Relaxed structures: Nb7Cr

In Nb7Cr, every Cr atom was replaced by Ti, Mn, Mo or W. Each began in the structure of Nb7Cr, and the atoms and the lattice relaxed within its symmetry.

Nb7Cr (I4/mmm), relaxed in PBEsol (our DFT code):
{"group": "I4/mmm", "cell": {"a": 4.55, "c": 12.914}, "sites": [["Cr", "2b", 0, 0, 0.5], ["Nb", "2a", 0, 0, 0], ["Nb", "4e", 0, 0, 0.2518], ["Nb", "8g", 0, 0.5, 0.1208]]}

Nb7Cr (I4/mmm), relaxed in optB86b-vdW (VASP):
{"group": "I4/mmm", "cell": {"a": 4.59, "c": 13.035}, "sites": [["Cr", "2b", 0, 0, 0.5], ["Nb", "2a", 0, 0, 0], ["Nb", "4e", 0, 0, 0.2515], ["Nb", "8g", 0, 0.5, 0.1206]]}

Nb7Cr (I4/mmm), relaxed in OFR2 (VASP):
{"group": "I4/mmm", "cell": {"a": 4.56, "c": 12.948}, "sites": [["Cr", "2b", 0, 0, 0.5], ["Nb", "2a", 0, 0, 0], ["Nb", "4e", 0, 0, 0.2511], ["Nb", "8g", 0, 0.5, 0.1205]]}

Nb7Cr (I4/mmm), relaxed in HSEsol (our DFT code):
{"group": "I4/mmm", "cell": {"a": 4.546, "c": 12.873}, "sites": [["Cr", "2b", 0, 0, 0.5], ["Nb", "2a", 0, 0, 0], ["Nb", "4e", 0, 0, 0.2507], ["Nb", "8g", 0, 0.5, 0.1195]]}

Nb7Cr (I4/mmm), relaxed in LDA (SIESTA):
{"group": "I4/mmm", "cell": {"a": 4.523, "c": 12.837}, "sites": [["Cr", "2b", 0, 0, 0.5], ["Nb", "2a", 0, 0, 0], ["Nb", "4e", 0, 0, 0.2521], ["Nb", "8g", 0, 0.5, 0.1208]]}

Nb7Ti (I4/mmm), relaxed in HSE06 (our DFT code):
{"group": "I4/mmm", "cell": {"a": 4.657, "c": 13.095}, "sites": [["Nb", "2a", 0, 0, 0], ["Nb", "4e", 0, 0, 0.253], ["Nb", "8g", 0, 0.5, 0.1268], ["Ti", "2b", 0, 0, 0.5]]}

Nb7Ti (I4/mmm), relaxed in HSEsol (our DFT code):
{"group": "I4/mmm", "cell": {"a": 4.626, "c": 12.975}, "sites": [["Nb", "2a", 0, 0, 0], ["Nb", "4e", 0, 0, 0.253], ["Nb", "8g", 0, 0.5, 0.1265], ["Ti", "2b", 0, 0, 0.5]]}

Nb7Mn (I4/mmm), relaxed in r2SCAN (our DFT code):
{"group": "I4/mmm", "cell": {"a": 4.57, "c": 13.027}, "sites": [["Mn", "2b", 0, 0, 0.5], ["Nb", "2a", 0, 0, 0], ["Nb", "4e", 0, 0, 0.2492], ["Nb", "8g", 0, 0.5, 0.1199]]}

Nb7Mn (I4/mmm), relaxed in HSE06 (our DFT code):
{"group": "I4/mmm", "cell": {"a": 4.542, "c": 13.127}, "sites": [["Mn", "2b", 0, 0, 0.5], ["Nb", "2a", 0, 0, 0], ["Nb", "4e", 0, 0, 0.2457], ["Nb", "8g", 0, 0.5, 0.1186]]}

Nb7Mn (I4/mmm), relaxed in HSEsol (our DFT code):
{"group": "I4/mmm", "cell": {"a": 4.509, "c": 13.012}, "sites": [["Mn", "2b", 0, 0, 0.5], ["Nb", "2a", 0, 0, 0], ["Nb", "4e", 0, 0, 0.2466], ["Nb", "8g", 0, 0.5, 0.1186]]}

Nb7Mo (I4/mmm), relaxed in optB86b-vdW (VASP):
{"group": "I4/mmm", "cell": {"a": 4.633, "c": 13.139}, "sites": [["Mo", "2b", 0, 0, 0.5], ["Nb", "2a", 0, 0, 0], ["Nb", "4e", 0, 0, 0.2494], ["Nb", "8g", 0, 0.5, 0.1227]]}

Nb7Mo (I4/mmm), relaxed in OFR2 (VASP):
{"group": "I4/mmm", "cell": {"a": 4.606, "c": 13.055}, "sites": [["Mo", "2b", 0, 0, 0.5], ["Nb", "2a", 0, 0, 0], ["Nb", "4e", 0, 0, 0.249], ["Nb", "8g", 0, 0.5, 0.1227]]}

Nb7Mo (I4/mmm), relaxed in HSE06 (our DFT code):
{"group": "I4/mmm", "cell": {"a": 4.626, "c": 13.054}, "sites": [["Mo", "2b", 0, 0, 0.5], ["Nb", "2a", 0, 0, 0], ["Nb", "4e", 0, 0, 0.2486], ["Nb", "8g", 0, 0.5, 0.1221]]}

Nb7Mo (I4/mmm), relaxed in HSEsol (our DFT code):
{"group": "I4/mmm", "cell": {"a": 4.598, "c": 12.94}, "sites": [["Mo", "2b", 0, 0, 0.5], ["Nb", "2a", 0, 0, 0], ["Nb", "4e", 0, 0, 0.2489], ["Nb", "8g", 0, 0.5, 0.1223]]}

Nb7Mo (I4/mmm), relaxed in LDA (SIESTA):
{"group": "I4/mmm", "cell": {"a": 4.57, "c": 12.945}, "sites": [["Mo", "2b", 0, 0, 0.5], ["Nb", "2a", 0, 0, 0], ["Nb", "4e", 0, 0, 0.2494], ["Nb", "8g", 0, 0.5, 0.123]]}

Nb7W (I4/mmm), relaxed in PBEsol (our DFT code):
{"group": "I4/mmm", "cell": {"a": 4.598, "c": 13.031}, "sites": [["Nb", "2a", 0, 0, 0], ["Nb", "4e", 0, 0, 0.2507], ["Nb", "8g", 0, 0.5, 0.123], ["W", "2b", 0, 0, 0.5]]}

Nb7W (I4/mmm), relaxed in r2SCAN (our DFT code):
{"group": "I4/mmm", "cell": {"a": 4.641, "c": 13.133}, "sites": [["Nb", "2a", 0, 0, 0], ["Nb", "4e", 0, 0, 0.2507], ["Nb", "8g", 0, 0.5, 0.1227], ["W", "2b", 0, 0, 0.5]]}

Nb7W (I4/mmm), relaxed in HSE06 (our DFT code):
{"group": "I4/mmm", "cell": {"a": 4.63, "c": 13.065}, "sites": [["Nb", "2a", 0, 0, 0], ["Nb", "4e", 0, 0, 0.2509], ["Nb", "8g", 0, 0.5, 0.1225], ["W", "2b", 0, 0, 0.5]]}

Nb7W (I4/mmm), relaxed in HSEsol (our DFT code):
{"group": "I4/mmm", "cell": {"a": 4.601, "c": 12.957}, "sites": [["Nb", "2a", 0, 0, 0], ["Nb", "4e", 0, 0, 0.251], ["Nb", "8g", 0, 0.5, 0.1227], ["W", "2b", 0, 0, 0.5]]}
